Relaxed structures: CoNiSi2As2

Shear strain was applied to CoNiSi2As2 between [1-100] and [11-20]. The strain is the decrease of the right angle between them, in hundredths of a radian. Indices refer to the conventional cell of the ordered crystal (R3m). On the cubic axes of the simpler crystal in which Co and Ni aren't told apart, [11-20] is of the type <110> and [1-100] is of the type <211>. Only the atoms relaxed in the strained cells.

CoNiSi2As2 (R3m), +1.2% shear strain between [1-100] and [11-20], relaxed in PBE (VASP):
6
Lattice="3.547 2.062 0 0.0245 4.0816 0 1.166 -2.0337 6.18" pbc="T T T"
Si 2.381 4.1 0.671
As 3.547 2.052 2.39
Ni 2.381 4.098 3.069
Si 1.19 2.054 3.828
As 2.357 0.007 5.507
Co 1.191 2.051 6.165

CoNiSi2As2 (R3m), +2.4% shear strain between [1-100] and [11-20], relaxed in PBE (VASP):
6
Lattice="3.5593 2.0832 0 0.049 4.0816 0 1.1538 -2.0267 6.18" pbc="T T T"
Si 2.404 4.118 0.672
As 3.56 2.064 2.389
Ni 2.406 4.115 3.069
Si 1.202 2.068 3.828
As 2.357 0.015 5.506
Co 1.154 -2.02 6.165

CoNiSi2As2 (R3m), +3.6% shear strain between [1-100] and [11-20], relaxed in PBE (VASP):
6
Lattice="3.5715 2.1044 0 0.0735 4.0816 0 1.1415 -2.0196 6.18" pbc="T T T"
Si 2.428 4.136 0.674
As 3.573 2.076 2.388
Ni 2.43 4.131 3.069
Si 1.214 2.081 3.829
As 2.358 0.022 5.505
Co 1.141 -2.009 6.165
